Relaxed structures: Ga3NSb2

In Ga3NSb2, every Sb atom was replaced by P or As. Each began in the structure of Ga3NSb2, and the atoms and the lattice relaxed within its symmetry.

Ga3NSb2 (P3m1), unstable to distortion according to a learned potential, relaxed in PBEsol (VASP):
{"group": "P3m1", "cell": {"a": 3.962, "c": 9.963}, "sites": [["Ga", "1a", 0, 0, 0.9463], ["Ga", "1b", "1/3", "2/3", 0.7115], ["Ga", "1c", "2/3", "1/3", 0.3287], ["N", "1a", 0, 0, 0.7543], ["Sb", "1b", "1/3", "2/3", 0.4417], ["Sb", "1c", "2/3", "1/3", 0.0675]]}

Ga3NAs2 (P3m1), held on the lattice of Ga3NSb2, relaxed in PBEsol (VASP):
{"group": "P3m1", "cell": {"a": 3.962, "c": 9.963}, "sites": [["As", "1b", "1/3", "2/3", 0.4293], ["As", "1c", "2/3", "1/3", 0.0671], ["Ga", "1a", 0, 0, 0.9613], ["Ga", "1b", "1/3", "2/3", 0.7002], ["Ga", "1c", "2/3", "1/3", 0.3307], ["N", "1a", 0, 0, 0.7615]]}
